Relaxed structures: Y2PtZn3

One point defect at a time was put into Y2PtZn3: Zn vacancy (next to 1 Pt and 2 Zn); Zn vacancy (next to 2 Pt and 1 Zn); Zn vacancy (next to 3 Zn). The perfect cell has 24 atoms. Its lattice was held, and the atoms relaxed.

Y2PtZn3 (Pmm2), relaxed in r2SCAN:
{"group": "Pmm2", "cell": {"a": 3.57, "b": 4.395, "c": 7.628}, "sites": [["Pt", "1c", 0.5, 0, 0.686], ["Y", "1a", 0, 0, 0.0031], ["Y", "1b", 0, 0.5, 0.5384], ["Zn", "1c", 0.5, 0, 0.3469], ["Zn", "1d", 0.5, 0.5, 0.1916], ["Zn", "1d", 0.5, 0.5, 0.8642]]}

Y2PtZn3 (Pmm2), relaxed in PBEsol:
{"group": "Pmm2", "cell": {"a": 3.49, "b": 4.377, "c": 7.597}, "sites": [["Pt", "1c", 0.5, 0, 0.6858], ["Y", "1a", 0, 0, 0.0026], ["Y", "1b", 0, 0.5, 0.5388], ["Zn", "1c", 0.5, 0, 0.3466], ["Zn", "1d", 0.5, 0.5, 0.1918], ["Zn", "1d", 0.5, 0.5, 0.8645]]}

Y2PtZn3 (Pmm2), relaxed in r2SCAN+D3(BJ)-ATM:
{"group": "Pmm2", "cell": {"a": 3.542, "b": 4.383, "c": 7.609}, "sites": [["Pt", "1c", 0.5, 0, 0.6857], ["Y", "1a", 0, 0, 0.004], ["Y", "1b", 0, 0.5, 0.5377], ["Zn", "1c", 0.5, 0, 0.3466], ["Zn", "1d", 0.5, 0.5, 0.1917], ["Zn", "1d", 0.5, 0.5, 0.8645]]}

A neutral Zn vacancy (next to 1 Pt and 2 Zn) in Y2PtZn3 (Pmm2), 24-atom cell, relaxed in r2SCAN:
{"group": "Fmm2", "cell": {"a": 8.791, "b": 14.278, "c": 15.255}, "sites": [["Pt", "4a", 0, 0, 0.2777], ["Pt", "4a", 0, 0, 0.7827], ["Pt", "8c", 0, 0.2473, 0.7835], ["Y", "8c", 0, 0.126, 0.6221], ["Y", "8c", 0, 0.1265, 0.1269], ["Y", "16e", 0.245, 0.1253, 0.3549], ["Zn", "4a", 0, 0, 0.9509], ["Zn", "8b", 0.25, 0.25, 0.0295], ["Zn", "8b", 0.25, 0.25, 0.1935], ["Zn", "8c", 0, 0.242, 0.9521], ["Zn", "8d", 0.2444, 0, 0.6924], ["Zn", "8d", 0.2485, 0, 0.0285]]}

A neutral Zn vacancy (next to 1 Pt and 2 Zn) in Y2PtZn3 (Pmm2), 24-atom cell, relaxed in PBEsol:
{"group": "Fmm2", "cell": {"a": 8.754, "b": 13.96, "c": 15.195}, "sites": [["Pt", "4a", 0, 0, 0.2787], ["Pt", "4a", 0, 0, 0.7826], ["Pt", "8c", 0, 0.2461, 0.7834], ["Y", "8c", 0, 0.1259, 0.622], ["Y", "8c", 0, 0.1262, 0.1271], ["Y", "16e", 0.2427, 0.1251, 0.3549], ["Zn", "4a", 0, 0, 0.9508], ["Zn", "8b", 0.25, 0.25, 0.0295], ["Zn", "8b", 0.25, 0.25, 0.1934], ["Zn", "8c", 0, 0.2396, 0.9522], ["Zn", "8d", 0.2449, 0, 0.6923], ["Zn", "8d", 0.2495, 0, 0.5279]]}

A neutral Zn vacancy (next to 1 Pt and 2 Zn) in Y2PtZn3 (Pmm2), 24-atom cell, relaxed in r2SCAN+D3(BJ)-ATM:
{"group": "Fmm2", "cell": {"a": 8.767, "b": 14.166, "c": 15.217}, "sites": [["Pt", "4a", 0, 0, 0.2782], ["Pt", "4a", 0, 0, 0.783], ["Pt", "8c", 0, 0.2468, 0.7835], ["Y", "8c", 0, 0.1259, 0.6211], ["Y", "8c", 0, 0.1264, 0.1265], ["Y", "16e", 0.2442, 0.1252, 0.3554], ["Zn", "4a", 0, 0, 0.9512], ["Zn", "8b", 0.25, 0.25, 0.0295], ["Zn", "8b", 0.25, 0.25, 0.1934], ["Zn", "8c", 0, 0.2413, 0.9522], ["Zn", "8d", 0.2443, 0, 0.6923], ["Zn", "8d", 0.2489, 0, 0.0283]]}

A neutral Zn vacancy (next to 2 Pt and 1 Zn) in Y2PtZn3 (Pmm2), 24-atom cell, relaxed in r2SCAN:
{"group": "Fmm2", "cell": {"a": 8.791, "b": 14.278, "c": 15.255}, "sites": [["Pt", "8b", 0.25, 0.25, 0.031], ["Pt", "8d", 0.2472, 0, 0.5337], ["Y", "8c", 0, 0.1243, 0.1016], ["Y", "8c", 0, 0.1253, 0.6057], ["Y", "16e", 0.2398, 0.1234, 0.8763], ["Zn", "4a", 0, 0, 0.2795], ["Zn", "4a", 0, 0, 0.4404], ["Zn", "4a", 0, 0, 0.7791], ["Zn", "8b", 0.25, 0.25, 0.2011], ["Zn", "8c", 0, 0.2393, 0.4413], ["Zn", "8c", 0, 0.2446, 0.2782], ["Zn", "8d", 0.2478, 0, 0.2038]]}

A neutral Zn vacancy (next to 2 Pt and 1 Zn) in Y2PtZn3 (Pmm2), 24-atom cell, relaxed in PBEsol:
{"group": "Fmm2", "cell": {"a": 8.754, "b": 13.96, "c": 15.195}, "sites": [["Pt", "8b", 0.25, 0.25, 0.0311], ["Pt", "8d", 0.2487, 0, 0.5331], ["Y", "8c", 0, 0.1246, 0.1005], ["Y", "8c", 0, 0.1248, 0.6064], ["Y", "16e", 0.2374, 0.1235, 0.8765], ["Zn", "4a", 0, 0, 0.2796], ["Zn", "4a", 0, 0, 0.4403], ["Zn", "4a", 0, 0, 0.7796], ["Zn", "8b", 0.25, 0.25, 0.2014], ["Zn", "8c", 0, 0.2361, 0.4413], ["Zn", "8c", 0, 0.2418, 0.2781], ["Zn", "8d", 0.2475, 0, 0.2036]]}

A neutral Zn vacancy (next to 2 Pt and 1 Zn) in Y2PtZn3 (Pmm2), 24-atom cell, relaxed in r2SCAN+D3(BJ)-ATM:
{"group": "Fmm2", "cell": {"a": 8.767, "b": 14.166, "c": 15.217}, "sites": [["Pt", "8b", 0.25, 0.25, 0.0312], ["Pt", "8d", 0.2478, 0, 0.5335], ["Y", "8c", 0, 0.1244, 0.1017], ["Y", "8c", 0, 0.1251, 0.6064], ["Y", "16e", 0.2388, 0.1234, 0.8758], ["Zn", "4a", 0, 0, 0.2795], ["Zn", "4a", 0, 0, 0.4402], ["Zn", "4a", 0, 0, 0.779], ["Zn", "8b", 0.25, 0.25, 0.2014], ["Zn", "8c", 0, 0.2382, 0.4412], ["Zn", "8c", 0, 0.2438, 0.2781], ["Zn", "8d", 0.2476, 0, 0.2039]]}

A neutral Zn vacancy (next to 3 Zn) in Y2PtZn3 (Pmm2), 24-atom cell, relaxed in r2SCAN:
{"group": "Fmm2", "cell": {"a": 8.791, "b": 14.278, "c": 15.255}, "sites": [["Pt", "8b", 0.25, 0.25, 0.0314], ["Pt", "8d", 0.2479, 0, 0.033], ["Y", "8c", 0, 0.1256, 0.1067], ["Y", "8c", 0, 0.1272, 0.6037], ["Y", "16e", 0.2471, 0.1256, 0.374], ["Zn", "4a", 0, 0, 0.4437], ["Zn", "4a", 0, 0, 0.7801], ["Zn", "4a", 0, 0, 0.9427], ["Zn", "8b", 0.25, 0.25, 0.2014], ["Zn", "8c", 0, 0.241, 0.7788], ["Zn", "8c", 0, 0.2477, 0.9421], ["Zn", "8d", 0.2482, 0, 0.7021]]}

A neutral Zn vacancy (next to 3 Zn) in Y2PtZn3 (Pmm2), 24-atom cell, relaxed in PBEsol:
{"group": "Fmm2", "cell": {"a": 8.754, "b": 13.96, "c": 15.195}, "sites": [["Pt", "8b", 0.25, 0.25, 0.0314], ["Pt", "8d", 0.2483, 0, 0.0329], ["Y", "8c", 0, 0.1255, 0.1066], ["Y", "8c", 0, 0.1265, 0.6034], ["Y", "16e", 0.2469, 0.1256, 0.3741], ["Zn", "4a", 0, 0, 0.4424], ["Zn", "4a", 0, 0, 0.7802], ["Zn", "4a", 0, 0, 0.9427], ["Zn", "8b", 0.25, 0.25, 0.2014], ["Zn", "8c", 0, 0.2399, 0.7786], ["Zn", "8c", 0, 0.2472, 0.9422], ["Zn", "8d", 0.2492, 0, 0.2029]]}

A neutral Zn vacancy (next to 3 Zn) in Y2PtZn3 (Pmm2), 24-atom cell, relaxed in r2SCAN+D3(BJ)-ATM:
{"group": "Fmm2", "cell": {"a": 8.767, "b": 14.166, "c": 15.217}, "sites": [["Pt", "8b", 0.25, 0.25, 0.0314], ["Pt", "8d", 0.248, 0, 0.0331], ["Y", "8c", 0, 0.1254, 0.1076], ["Y", "8c", 0, 0.1271, 0.6038], ["Y", "16e", 0.2464, 0.1255, 0.3733], ["Zn", "4a", 0, 0, 0.4432], ["Zn", "4a", 0, 0, 0.7801], ["Zn", "4a", 0, 0, 0.9425], ["Zn", "8b", 0.25, 0.25, 0.2015], ["Zn", "8c", 0, 0.2405, 0.7788], ["Zn", "8c", 0, 0.2471, 0.9421], ["Zn", "8d", 0.2487, 0, 0.7025]]}
